ZrTi3S6O2 (Amm2)

This crystal was built from ZrTi3O8 (Cmmm; itself made from TiO2 by substitution) by replacing 75% of the O by S in an ordered pattern.

PBE: plane-wave DFT (Quantum ESPRESSO), gave the structure
r2SCAN0: hybrid DFT (VASP), at the PBE geometry
MACE-MPA-0+D3(BJ): machine-learned potential, relaxed for itself
r2SCAN+rVV10: meta-GGA DFT (VASP), at the PBE geometry

Computing times, on virtual CPUs of a shared server
Method | k-points | One run
PBE (Quantum ESPRESSO) | 6×6×5 | 3 min on 8 CPUs
r2SCAN+rVV10 (VASP) | 6×6×5 | not given
r2SCAN0 (VASP) | 3×3×3 | not given
MACE-MPA-0+D3(BJ) | n/a | under 1 s on 1 CPU
One run is the wall time to compute the 12-atom cell from scratch, at fixed geometry with those k-points, plus any analysis of its bands, orbitals and charges, which differs between methods.

A machine-learned potential finds that this structure, once disturbed, distorts and gains at least 46 meV per atom. The r2SCAN0 k-mesh misses a band edge, which was reached by a step of 0.33 eV along the PBE bands. The formation energy's elemental references include the S8 molecule.

Band gap (eV): PBE gives 0.16, r2SCAN0 gives 1.71, r2SCAN+rVV10 gives 0.34
Formation energy (eV/atom): PBE gives −1.624, MACE-MPA-0+D3(BJ) gives −1.758
Volume per atom (Å³): PBE gives 18.15, MACE-MPA-0+D3(BJ) gives 17.30
Harmonic-mean hole mass (m_e): r2SCAN+rVV10 gives 0.37

The PBE gap is so narrow that the bands may be crossed or inverted.

At 0 K, MACE-MPA-0+D3(BJ) finds it unstable, with imaginary vibration at the zone centre (down to 107i cm⁻¹).

Orthorhombic, Amm2 (No. 38), with a = 6.520 Å, b = 8.317 Å, c = 8.032 Å
S 2a (0, 0, 0.288), 8f (0.259, 0.201, 0.008), 2b (1/2, 0, 0.700)
O 2a (0, 0, 0.652), 2b (1/2, 0, 0.328)
Ti 4c (0.249, 0, 0.497), 2b (1/2, 0, 0.099)
Zr 2a (0, 0, 0.906)

Zr has 1 O at 2.04 and 4 S at 2.51 Å.